Computed properties of PdPbS4 (P2/m)

PdPbS4 was derived from PdSnS4 (P2/m) by replacing Sn by Pb.

How was it computed?
VASP relaxed the cell in rev-vdW-DF2, with PBE PAW potentials (S, Pd, Pb_d), a 500 eV cutoff, Gaussian smearing of 0.1 eV. That geometry also served for the hybrid HSE06+D3(BJ) (VASP).

Computing times, on virtual CPUs of a shared AMD EPYC server
Method | k-points | One run
rev-vdW-DF2 (VASP) | 6×11×8 | not given
r2SCAN+D3(BJ) (GPAW) | 6×11×8 | 11 min on 8 CPUs
HSE06+D3(BJ) (VASP) | 6×10×6 | not given
One run is the wall time to compute the 6-atom cell from scratch, at fixed geometry with those k-points, plus any analysis of its bands, orbitals and charges, which differs between methods. HSE06+D3(BJ) (VASP) takes its exact exchange from every second k-point along each axis.

A machine-learned potential finds that this structure, once disturbed, distorts and gains at least 128 meV per atom. The formation energy's elemental references include the S8 molecule. HSE06+D3(BJ) tends to make a metal's bands too wide and its moments too large, so a GGA is often nearer to measurement. The density of states is a broadened average over interpolated bands, and can be 20% or more from the value at the Fermi level itself.

What does the calculation predict?
Property | rev-vdW-DF2 | HSE06+D3(BJ)
Formation energy (eV/atom) | −0.233 | n/a
Volume per atom (Å³) | 19.64 | n/a
Density of states at E_F (states/eV per atom) | 0.35 | 0.22

It has no band gap in rev-vdW-DF2, and the states at the Fermi level are mainly S p. It has none in HSE06+D3(BJ) either. Local-orbital LDA in the program SIESTA disagrees on the formation energy, giving −0.373 eV/atom.

Where are the atoms?
The crystal is monoclinic (P2/m). Its primitive cell in POSCAR format:
PdPbS4
1.0
6.5511 0 1.0458
0 3.7756 0
-0.8078 0 4.6349
S Pd Pb
4 1 1
Direct
0.2946 0 0.3083
0.7054 0 0.6917
0.1325 0.5 0.7256
0.8675 0.5 0.2744
0 0 0
0.5 0.5 0